Relaxed structures: TaMoS4

Sheets with different numbers of (100) layers were taken from layered TaMoS4, stacked as in the bulk. Indices refer to the conventional cell of the ordered crystal (Cm). On the hexagonal axes of the simpler crystal in which Mo and Ta aren't told apart, (100) is of the type {0001}. Each sheet stands free in vacuum, and its atoms and in-plane lattice relaxed.

TaMoS4 (Cm), relaxed in PBE+D3(BJ) (GPAW):
{"group": "Cm", "cell": {"a": 11.897, "b": 3.235, "c": 5.614, "beta": 99.04}, "sites": [["Mo", "2a", 0.2502, 0, 0.4179], ["S", "2a", 0.1165, 0, 0.7016], ["S", "2a", 0.1185, 0.5, 0.2105], ["S", "2a", 0.3813, 0.5, 0.2979], ["S", "2a", 0.3832, 0, 0.7907], ["Ta", "2a", 0.2501, 0.5, 0.9148]]}

A sheet of TaMoS4 (Cm), 1 layer, relaxed in PBE+D3(BJ) (GPAW):
6
Lattice="5.6272 0 0 0 3.2463 0 0 0 16.1328" pbc="T T F"
S 3.726 0 6.517
S 0.96 1.623 6.496
Ta 0.015 0 8.065
Mo 2.808 1.623 8.065
S 3.726 0 9.612
S 0.96 1.623 9.634

A sheet of TaMoS4 (Cm), 2 layers, relaxed in PBE+D3(BJ) (GPAW):
12
Lattice="5.6191 0 0 0 3.2405 0 0 0 22.0071" pbc="T T F"
S 3.721 0 6.5
S 0.964 1.62 6.475
Ta 0.017 0 8.045
Mo 2.807 1.62 8.055
S 3.728 0 9.593
S 0.96 1.62 9.613
S 0.017 0 12.392
S 2.786 1.62 12.41
Mo 1.865 0 13.947
Ta 4.694 1.62 13.957
S 0.023 0 15.531
S 2.78 1.62 15.504
